Relaxed structures: SrSnS3

Hydrostatic pressure was applied to SrSnS3. The atoms and the lattice relaxed at each pressure.

SrSnS3 (Amm2), unstable to distortion according to a learned potential, relaxed in PBE (VASP):
{"group": "Amm2", "cell": {"a": 5.263, "b": 7.539, "c": 6.438}, "sites": [["S", "2a", 0, 0, 0.4542], ["S", "4e", 0.5, 0.1862, 0.8451], ["Sn", "2b", 0.5, 0, 0.4996], ["Sr", "2a", 0, 0, 0.9632]]}

SrSnS3 (Amm2), at 1.5 GPa, relaxed in PBE (VASP):
{"group": "Amm2", "cell": {"a": 5.233, "b": 7.486, "c": 6.342}, "sites": [["S", "2a", 0, 0, 0.4549], ["S", "4e", 0.5, 0.1858, 0.8458], ["Sn", "2b", 0.5, 0, 0.4964], ["Sr", "2a", 0, 0, 0.9641]]}

SrSnS3 (Amm2), at 3 GPa, relaxed in PBE (VASP):
{"group": "Amm2", "cell": {"a": 5.205, "b": 7.443, "c": 6.257}, "sites": [["S", "2a", 0, 0, 0.4556], ["S", "4e", 0.5, 0.1852, 0.8466], ["Sn", "2b", 0.5, 0, 0.4935], ["Sr", "2a", 0, 0, 0.9647]]}

SrSnS3 (Amm2), at 4.5 GPa, relaxed in PBE (VASP):
{"group": "Amm2", "cell": {"a": 5.18, "b": 7.403, "c": 6.182}, "sites": [["S", "2a", 0, 0, 0.4563], ["S", "4e", 0.5, 0.1845, 0.8473], ["Sn", "2b", 0.5, 0, 0.4907], ["Sr", "2a", 0, 0, 0.9653]]}
